Relaxed structures: Pt2Ni3Cu5

The amount of Au in Pt2Ni3Cu5 was varied, by putting it in place of one Pt atom in cells of 30 and 20 atoms. In each cell the atoms and the lattice relaxed.

Pt2Ni3Cu5 (P-6m2), relaxed in r2SCAN (doubtful: the cells may be in different spin or electronic states, so their differences needn't come from the stated change):
{"group": "P-6m2", "cell": {"a": 2.602, "c": 20.817}, "sites": [["Cu", "1a", 0, 0, 0], ["Cu", "2g", 0, 0, 0.2145], ["Cu", "2g", 0, 0, 0.4047], ["Ni", "1f", "2/3", "1/3", 0.5], ["Ni", "2i", "2/3", "1/3", 0.3093], ["Pt", "2i", "2/3", "1/3", 0.1067]]}

Au substituting for Pt in Pt2Ni3Cu5 (P-6m2), 16.7% Au, spin-polarized, relaxed in PBEsol:
{"group": "P31m", "cell": {"a": 4.502, "c": 20.741}, "sites": [["Au", "1a", 0, 0, 0.8933], ["Cu", "3c", 0, 0.3331, 0.595], ["Cu", "3c", 0, 0.3331, 0.2142], ["Cu", "3c", 0, 0.3336, 0.4044], ["Cu", "3c", 0, 0.3383, 0.7851], ["Cu", "3c", 0, 0.3385, 0.0011], ["Ni", "1a", 0, 0, 0.3091], ["Ni", "1a", 0, 0, 0.4997], ["Ni", "1a", 0, 0, 0.6908], ["Ni", "2b", "1/3", "2/3", 0.3091], ["Ni", "2b", "1/3", "2/3", 0.4998], ["Ni", "2b", "1/3", "2/3", 0.6902], ["Pt", "1a", 0, 0, 0.1065], ["Pt", "2b", "1/3", "2/3", 0.1076], ["Pt", "2b", "1/3", "2/3", 0.8937]]}

Au substituting for Pt in Pt2Ni3Cu5 (P-6m2), 16.7% Au, spin-polarized, relaxed in r2SCAN (doubtful):
{"group": "P31m", "cell": {"a": 4.523, "c": 20.837}, "sites": [["Au", "1a", 0, 0, 0.8933], ["Cu", "3c", 0, 0.333, 0.2146], ["Cu", "3c", 0, 0.333, 0.595], ["Cu", "3c", 0, 0.3336, 0.4045], ["Cu", "3c", 0, 0.3389, 0.7848], ["Cu", "3c", 0, 0.3392, 0.0012], ["Ni", "1a", 0, 0, 0.3093], ["Ni", "1a", 0, 0, 0.4997], ["Ni", "1a", 0, 0, 0.6906], ["Ni", "2b", "1/3", "2/3", 0.3093], ["Ni", "2b", "1/3", "2/3", 0.4997], ["Ni", "2b", "1/3", "2/3", 0.69], ["Pt", "1a", 0, 0, 0.1065], ["Pt", "2b", "1/3", "2/3", 0.1077], ["Pt", "2b", "1/3", "2/3", 0.8937]]}

Au substituting for Pt in Pt2Ni3Cu5 (P-6m2), 25% Au, spin-polarized, relaxed in PBEsol:
20
Lattice="2.6002 0 0 -1.3001 2.2519 0 0 0 41.5609" pbc="T T T"
Pt 1.3 0.751 2.195
Cu 0 0 4.417
Ni 1.3 0.751 6.384
Cu 0 0 8.36
Ni 1.3 0.751 10.337
Cu 0 0 12.313
Ni 1.3 0.751 14.292
Cu 0 0 16.251
Au 1.3 0.751 18.567
Cu 0 0 20.863
Pt 1.3 0.751 23.063
Cu 0 0 25.286
Ni 1.3 0.751 27.254
Cu 0 0 29.23
Ni 1.3 0.751 31.206
Cu 0 0 33.183
Ni 1.3 0.751 35.159
Cu 0 0 37.127
Pt 1.3 0.751 39.348
Cu 0 0 41.552

Au substituting for Pt in Pt2Ni3Cu5 (P-6m2), 25% Au, spin-polarized, relaxed in HISS (doubtful):
20
Lattice="2.6407 0 0 -1.3204 2.2869 0 0 0 42.7942" pbc="T T T"
Pt 1.32 0.762 2.185
Cu 0 0 4.406
Ni 1.32 0.762 6.478
Cu 0 0 8.548
Ni 1.32 0.762 10.618
Cu 0 0 12.712
Ni 1.32 0.762 14.775
Cu 0 0 16.833
Au 1.32 0.762 19.191
Cu 0 0 21.514
Pt 1.32 0.762 23.704
Cu 0 0 25.932
Ni 1.32 0.762 28
Cu 0 0 30.06
Ni 1.32 0.762 32.151
Cu 0 0 34.222
Ni 1.32 0.762 36.289
Cu 0 0 38.36
Pt 1.32 0.762 40.58
Cu 0 0 42.78

Au substituting for Pt in Pt2Ni3Cu5 (P-6m2), 25% Au, spin-polarized, relaxed in HSE06 (doubtful):
20
Lattice="2.6461 0 0 -1.323 2.2916 0 0 0 42.7351" pbc="T T T"
Pt 1.323 0.764 2.186
Cu 0 0 4.403
Ni 1.323 0.764 6.473
Cu 0 0 8.537
Ni 1.323 0.764 10.6
Cu 0 0 12.69
Ni 1.323 0.764 14.746
Cu 0 0 16.801
Au 1.323 0.764 19.161
Cu 0 0 21.486
Pt 1.323 0.764 23.678
Cu 0 0 25.903
Ni 1.323 0.764 27.969
Cu 0 0 30.022
Ni 1.323 0.764 32.109
Cu 0 0 34.173
Ni 1.323 0.764 36.235
Cu 0 0 38.304
Pt 1.323 0.764 40.521
Cu 0 0 42.721
